Relaxed structures: PdAuSn6

In PdAuSn6, every Au atom was replaced by Co, Cu or Ag. Each began in the structure of PdAuSn6, and the atoms and the lattice relaxed within its symmetry.

PdAuSn6 (R-3), relaxed in r2SCAN:
{"group": "R-3", "cell": {"a": 6.619, "c": 15.712}, "sites": [["Au", "3a", 0, 0, 0], ["Pd", "3b", 0, 0, 0.5], ["Sn", "18f", 0.0154, 0.7305, 0.2497]]}

PdAuSn6 (R-3), relaxed in HSE12:
{"group": "R-3", "cell": {"a": 6.583, "c": 15.741}, "sites": [["Au", "3a", 0, 0, 0], ["Pd", "3b", 0, 0, 0.5], ["Sn", "18f", 0.0144, 0.7294, 0.2493]]}

PdAuSn6 (R-3), relaxed in HSE06:
{"group": "R-3", "cell": {"a": 6.591, "c": 15.788}, "sites": [["Au", "3a", 0, 0, 0], ["Pd", "3b", 0, 0, 0.5], ["Sn", "18f", 0.0141, 0.729, 0.2493]]}

PdCoSn6 (R-3), unstable to distortion according to a learned potential, relaxed in r2SCAN:
{"group": "R-3", "cell": {"a": 6.104, "c": 17.626}, "sites": [["Co", "3a", 0, 0, 0], ["Pd", "3b", 0, 0, 0.5], ["Sn", "18f", 0.0163, 0.3788, 0.4174]]}

PdCoSn6 (R-3), unstable to distortion according to a learned potential, relaxed in HSE12:
{"group": "R-3", "cell": {"a": 6.068, "c": 17.564}, "sites": [["Co", "3a", 0, 0, 0], ["Pd", "3b", 0, 0, 0.5], ["Sn", "18f", 0.0137, 0.6339, 0.4183]]}

PdCoSn6 (R-3), unstable to distortion according to a learned potential, relaxed in HSE06:
{"group": "R-3", "cell": {"a": 6.084, "c": 17.572}, "sites": [["Co", "3a", 0, 0, 0], ["Pd", "3b", 0, 0, 0.5], ["Sn", "18f", 0.0139, 0.3787, 0.4179]]}

PdCuSn6 (R-3), relaxed in r2SCAN:
{"group": "R-3", "cell": {"a": 6.41, "c": 16.084}, "sites": [["Cu", "3a", 0, 0, 0], ["Pd", "3b", 0, 0, 0.5], ["Sn", "18f", 0.0028, 0.2874, 0.7483]]}

PdCuSn6 (R-3), relaxed in HSE12:
{"group": "R-3", "cell": {"a": 6.413, "c": 15.993}, "sites": [["Cu", "3a", 0, 0, 0], ["Pd", "3b", 0, 0, 0.5], ["Sn", "18f", 0.0001, 0.7154, 0.2507]]}

PdCuSn6 (R-3), relaxed in HSE06:
{"group": "R-3", "cell": {"a": 6.413, "c": 16.08}, "sites": [["Cu", "3a", 0, 0, 0], ["Pd", "3b", 0, 0, 0.5], ["Sn", "18f", 0.0005, 0.7149, 0.7493]]}

PdAgSn6 (R-3), relaxed in PBEsol:
{"group": "R-3", "cell": {"a": 6.623, "c": 15.332}, "sites": [["Ag", "3a", 0, 0, 0], ["Pd", "3b", 0, 0, 0.5], ["Sn", "18f", 0.0156, 0.7322, 0.2488]]}

PdAgSn6 (R-3), relaxed in HSE12:
{"group": "R-3", "cell": {"a": 6.636, "c": 15.633}, "sites": [["Ag", "3a", 0, 0, 0], ["Pd", "3b", 0, 0, 0.5], ["Sn", "18f", 0.021, 0.7372, 0.2485]]}

PdCuSn6 (R-3), held on the lattice of PdAuSn6, relaxed in r2SCAN:
{"group": "R-3", "cell": {"a": 6.62, "c": 15.703}, "sites": [["Cu", "3a", 0, 0, 0], ["Pd", "3b", 0, 0, 0.5], ["Sn", "18f", 0.0006, 0.7146, 0.7486]]}

PdCuSn6 (R-3), held on the lattice of PdAuSn6, relaxed in PBEsol:
{"group": "R-3", "cell": {"a": 6.6, "c": 15.402}, "sites": [["Cu", "3a", 0, 0, 0], ["Pd", "3b", 0, 0, 0.5], ["Sn", "18f", 0.0016, 0.2879, 0.749]]}

PdCuSn6 (R-3), held on the lattice of PdAuSn6, relaxed in HSE12:
{"group": "R-3", "cell": {"a": 6.582, "c": 15.743}, "sites": [["Cu", "3a", 0, 0, 0], ["Pd", "3b", 0, 0, 0.5], ["Sn", "18f", 0.0032, 0.2846, 0.2505]]}

PdCuSn6 (R-3), held on the lattice of PdAuSn6, relaxed in HSE06:
{"group": "R-3", "cell": {"a": 6.59, "c": 15.793}, "sites": [["Cu", "3a", 0, 0, 0], ["Pd", "3b", 0, 0, 0.5], ["Sn", "18f", 0.0024, 0.285, 0.2505]]}
